Relaxed structures: Ni4AuCuSn2

One point defect at a time was put into Ni4AuCuSn2: Ni vacancy (next to 1 Au, 3 Cu, 6 Ni and 4 Sn); Au-on-Ni antisite (next to 1 Au, 3 Cu, 6 Ni and 4 Sn); Ni-on-Sn antisite. The perfect cell has 32 atoms. Its lattice was held, and the atoms relaxed.

Ni4AuCuSn2 (R-3m), relaxed in r2SCAN:
{"group": "R-3m", "cell": {"a": 4.249, "c": 21.045}, "sites": [["Au", "3b", 0, 0, 0.5], ["Cu", "3a", 0, 0, 0], ["Ni", "6c", 0, 0, 0.1194], ["Ni", "6c", 0, 0, 0.3722], ["Sn", "6c", 0, 0, 0.2516]]}

Ni4AuCuSn2 (R-3m), relaxed in r2SCAN+rVV10:
{"group": "R-3m", "cell": {"a": 4.233, "c": 20.945}, "sites": [["Au", "3b", 0, 0, 0.5], ["Cu", "3a", 0, 0, 0], ["Ni", "6c", 0, 0, 0.1196], ["Ni", "6c", 0, 0, 0.3722], ["Sn", "6c", 0, 0, 0.2514]]}

A neutral Ni vacancy (next to 1 Au, 3 Cu, 6 Ni and 4 Sn) in Ni4AuCuSn2 (R-3m), 32-atom cell, relaxed in r2SCAN:
{"group": "R3m", "cell": {"a": 8.498, "c": 21.045}, "sites": [["Au", "3a", 0, 0, 0.0043], ["Au", "9b", 0.018, 0.509, 0.0002], ["Cu", "3a", 0, 0, 0.5077], ["Cu", "9b", 0.1673, 0.3345, 0.8301], ["Ni", "3a", 0, 0, 0.3933], ["Ni", "3a", 0, 0, 0.6293], ["Ni", "3a", 0, 0, 0.8754], ["Ni", "9b", 0.0013, 0.5007, 0.615], ["Ni", "9b", 0.0083, 0.5041, 0.1279], ["Ni", "9b", 0.0121, 0.506, 0.3762], ["Ni", "9b", 0.1686, 0.3372, 0.2061], ["Sn", "3a", 0, 0, 0.2376], ["Sn", "3a", 0, 0, 0.756], ["Sn", "9b", 0.0025, 0.5013, 0.2488], ["Sn", "9b", 0.0159, 0.5079, 0.7519]]}

A neutral Ni vacancy (next to 1 Au, 3 Cu, 6 Ni and 4 Sn) in Ni4AuCuSn2 (R-3m), 32-atom cell, relaxed in PBEsol:
{"group": "R3m", "cell": {"a": 8.468, "c": 20.93}, "sites": [["Au", "3a", 0, 0, 0.5043], ["Au", "9b", 0.0183, 0.5091, 0.5002], ["Cu", "3a", 0, 0, 0.008], ["Cu", "9b", 0.1674, 0.3347, 0.33], ["Ni", "3a", 0, 0, 0.1303], ["Ni", "3a", 0, 0, 0.376], ["Ni", "3a", 0, 0, 0.8932], ["Ni", "9b", 0.0017, 0.5008, 0.1152], ["Ni", "9b", 0.0094, 0.5047, 0.6277], ["Ni", "9b", 0.0133, 0.5066, 0.8758], ["Ni", "9b", 0.1686, 0.3372, 0.7061], ["Sn", "3a", 0, 0, 0.2565], ["Sn", "3a", 0, 0, 0.7377], ["Sn", "9b", 0.0031, 0.5016, 0.7489], ["Sn", "9b", 0.0173, 0.5086, 0.2516]]}

A neutral Ni vacancy (next to 1 Au, 3 Cu, 6 Ni and 4 Sn) in Ni4AuCuSn2 (R-3m), 32-atom cell, relaxed in r2SCAN+rVV10:
{"group": "R3m", "cell": {"a": 8.466, "c": 20.945}, "sites": [["Au", "3a", 0, 0, 0.4956], ["Au", "9b", 0.1754, 0.3509, 0.8331], ["Cu", "3a", 0, 0, 0.9927], ["Cu", "9b", 0.0016, 0.5008, 0.0031], ["Ni", "3a", 0, 0, 0.1073], ["Ni", "3a", 0, 0, 0.6246], ["Ni", "3a", 0, 0, 0.8709], ["Ni", "9b", 0.0043, 0.5021, 0.6272], ["Ni", "9b", 0.1673, 0.3346, 0.218], ["Ni", "9b", 0.1708, 0.3415, 0.7055], ["Ni", "9b", 0.1728, 0.3456, 0.4572], ["Sn", "3a", 0, 0, 0.2624], ["Sn", "3a", 0, 0, 0.7441], ["Sn", "9b", 0.1678, 0.3356, 0.5845], ["Sn", "9b", 0.1748, 0.3496, 0.0815]]}

A neutral Au-on-Ni antisite (next to 1 Au, 3 Cu, 6 Ni and 4 Sn) in Ni4AuCuSn2 (R-3m), 32-atom cell, relaxed in r2SCAN:
{"group": "R3m", "cell": {"a": 8.498, "c": 21.045}, "sites": [["Au", "3a", 0, 0, 0.1282], ["Au", "3a", 0, 0, 0.9954], ["Au", "9b", 0.1729, 0.3458, 0.3332], ["Cu", "3a", 0, 0, 0.4949], ["Cu", "9b", 0.0088, 0.5044, 0.5032], ["Ni", "3a", 0, 0, 0.3727], ["Ni", "3a", 0, 0, 0.611], ["Ni", "3a", 0, 0, 0.8699], ["Ni", "9b", 0.1682, 0.3364, 0.2051], ["Ni", "9b", 0.1684, 0.3367, 0.9556], ["Ni", "9b", 0.1698, 0.3397, 0.4619], ["Ni", "9b", 0.1704, 0.3407, 0.7171], ["Sn", "3a", 0, 0, 0.2531], ["Sn", "3a", 0, 0, 0.7489], ["Sn", "9b", 0.1681, 0.3363, 0.5824], ["Sn", "9b", 0.1757, 0.3514, 0.0835]]}

A neutral Au-on-Ni antisite (next to 1 Au, 3 Cu, 6 Ni and 4 Sn) in Ni4AuCuSn2 (R-3m), 32-atom cell, relaxed in PBEsol:
{"group": "R3m", "cell": {"a": 8.468, "c": 20.93}, "sites": [["Au", "3a", 0, 0, 0.4949], ["Au", "3a", 0, 0, 0.6272], ["Au", "9b", 0.1731, 0.3463, 0.8333], ["Cu", "3a", 0, 0, 0.9943], ["Cu", "9b", 0.0075, 0.5038, 0.0035], ["Ni", "3a", 0, 0, 0.1105], ["Ni", "3a", 0, 0, 0.3691], ["Ni", "3a", 0, 0, 0.8715], ["Ni", "9b", 0.1684, 0.3369, 0.7053], ["Ni", "9b", 0.1689, 0.3379, 0.4561], ["Ni", "9b", 0.1705, 0.341, 0.9622], ["Ni", "9b", 0.171, 0.342, 0.2172], ["Sn", "3a", 0, 0, 0.2479], ["Sn", "3a", 0, 0, 0.7523], ["Sn", "9b", 0.1685, 0.337, 0.083], ["Sn", "9b", 0.1762, 0.3525, 0.5835]]}

A neutral Au-on-Ni antisite (next to 1 Au, 3 Cu, 6 Ni and 4 Sn) in Ni4AuCuSn2 (R-3m), 32-atom cell, relaxed in r2SCAN+rVV10:
{"group": "R3m", "cell": {"a": 8.466, "c": 20.945}, "sites": [["Au", "3a", 0, 0, 0.3716], ["Au", "3a", 0, 0, 0.5045], ["Au", "9b", 0.0115, 0.5057, 0.5001], ["Cu", "3a", 0, 0, 0.0045], ["Cu", "9b", 0.1711, 0.3422, 0.3304], ["Ni", "3a", 0, 0, 0.1266], ["Ni", "3a", 0, 0, 0.6301], ["Ni", "3a", 0, 0, 0.888], ["Ni", "9b", 0.0023, 0.5011, 0.6282], ["Ni", "9b", 0.0029, 0.5015, 0.8779], ["Ni", "9b", 0.0059, 0.503, 0.3715], ["Ni", "9b", 0.0072, 0.5036, 0.1167], ["Sn", "3a", 0, 0, 0.2465], ["Sn", "3a", 0, 0, 0.7513], ["Sn", "9b", 0.0025, 0.5013, 0.2508], ["Sn", "9b", 0.0174, 0.5087, 0.7499]]}

A neutral Ni-on-Sn antisite in Ni4AuCuSn2 (R-3m), 32-atom cell, relaxed in r2SCAN:
{"group": "R3m", "cell": {"a": 8.498, "c": 21.045}, "sites": [["Au", "3a", 0, 0, 0.4967], ["Au", "9b", 0.1784, 0.3567, 0.8365], ["Cu", "3a", 0, 0, 0.992], ["Cu", "9b", 0.167, 0.334, 0.3356], ["Ni", "3a", 0, 0, 0.1091], ["Ni", "3a", 0, 0, 0.2463], ["Ni", "3a", 0, 0, 0.3606], ["Ni", "3a", 0, 0, 0.6228], ["Ni", "3a", 0, 0, 0.8679], ["Ni", "9b", 0.1683, 0.3366, 0.2187], ["Ni", "9b", 0.1708, 0.3415, 0.7082], ["Ni", "9b", 0.1732, 0.3463, 0.4582], ["Ni", "9b", 0.1766, 0.3533, 0.9606], ["Sn", "3a", 0, 0, 0.7431], ["Sn", "9b", 0.1712, 0.3424, 0.587], ["Sn", "9b", 0.1722, 0.3444, 0.0824]]}

A neutral Ni-on-Sn antisite in Ni4AuCuSn2 (R-3m), 32-atom cell, relaxed in PBEsol:
{"group": "R3m", "cell": {"a": 8.468, "c": 20.93}, "sites": [["Au", "3a", 0, 0, 0.496], ["Au", "9b", 0.1783, 0.3566, 0.8367], ["Cu", "3a", 0, 0, 0.9917], ["Cu", "9b", 0.1677, 0.3353, 0.3359], ["Ni", "3a", 0, 0, 0.1093], ["Ni", "3a", 0, 0, 0.2443], ["Ni", "3a", 0, 0, 0.3595], ["Ni", "3a", 0, 0, 0.6217], ["Ni", "3a", 0, 0, 0.8668], ["Ni", "9b", 0.169, 0.338, 0.2185], ["Ni", "9b", 0.1715, 0.343, 0.7086], ["Ni", "9b", 0.1739, 0.3478, 0.4589], ["Ni", "9b", 0.1774, 0.3547, 0.9608], ["Sn", "3a", 0, 0, 0.7423], ["Sn", "9b", 0.1718, 0.3436, 0.5871], ["Sn", "9b", 0.1727, 0.3454, 0.083]]}

A neutral Ni-on-Sn antisite in Ni4AuCuSn2 (R-3m), 32-atom cell, relaxed in r2SCAN+rVV10:
{"group": "R3m", "cell": {"a": 8.466, "c": 20.945}, "sites": [["Au", "3a", 0, 0, 0.5034], ["Au", "9b", 0.0228, 0.5114, 0.4969], ["Cu", "3a", 0, 0, 0.0079], ["Cu", "9b", 0.0007, 0.5004, 0.9978], ["Ni", "3a", 0, 0, 0.1319], ["Ni", "3a", 0, 0, 0.3772], ["Ni", "3a", 0, 0, 0.6393], ["Ni", "3a", 0, 0, 0.754], ["Ni", "3a", 0, 0, 0.8904], ["Ni", "9b", 0.0032, 0.5016, 0.1149], ["Ni", "9b", 0.0081, 0.5041, 0.6251], ["Ni", "9b", 0.0129, 0.5064, 0.8751], ["Ni", "9b", 0.0197, 0.5099, 0.3727], ["Sn", "3a", 0, 0, 0.2568], ["Sn", "9b", 0.009, 0.5045, 0.7464], ["Sn", "9b", 0.011, 0.5055, 0.2508]]}
